Relaxed structures: GaAlN2

Shear strain was applied to GaAlN2 between [11-20] and [1-100]. The strain is the decrease of the right angle between them, in hundredths of a radian. Only the atoms relaxed in the strained cells.

GaAlN2 (P3m1), +2.25% shear strain between [11-20] and [1-100], relaxed in LDA (VASP):
4
Lattice="1.5925 2.7231 0 1.5316 -2.6879 0 0 0 -5.0607" pbc="T T T"
Al 0.003 0 -5.058
N 0.012 0 -3.172
Ga 1.568 0.919 -2.516
N 1.561 0.92 -0.572

GaAlN2 (P3m1), +4.5% shear strain between [11-20] and [1-100], relaxed in LDA (VASP):
4
Lattice="1.6229 2.7407 0 1.5012 -2.6704 0 0 0 -5.0607" pbc="T T T"
Al 0.007 0 -5.058
N 0.025 -0.001 -3.172
Ga 1.574 0.937 -2.516
N 1.559 0.938 -0.572

GaAlN2 (P3m1), +6.75% shear strain between [11-20] and [1-100], relaxed in LDA (VASP):
4
Lattice="1.6533 2.7582 0 1.4707 -2.6528 0 0 0 -5.0607" pbc="T T T"
Al 0.01 0 -5.058
N 0.038 -0.002 -3.172
Ga 1.58 0.954 -2.516
N 1.557 0.957 -0.572
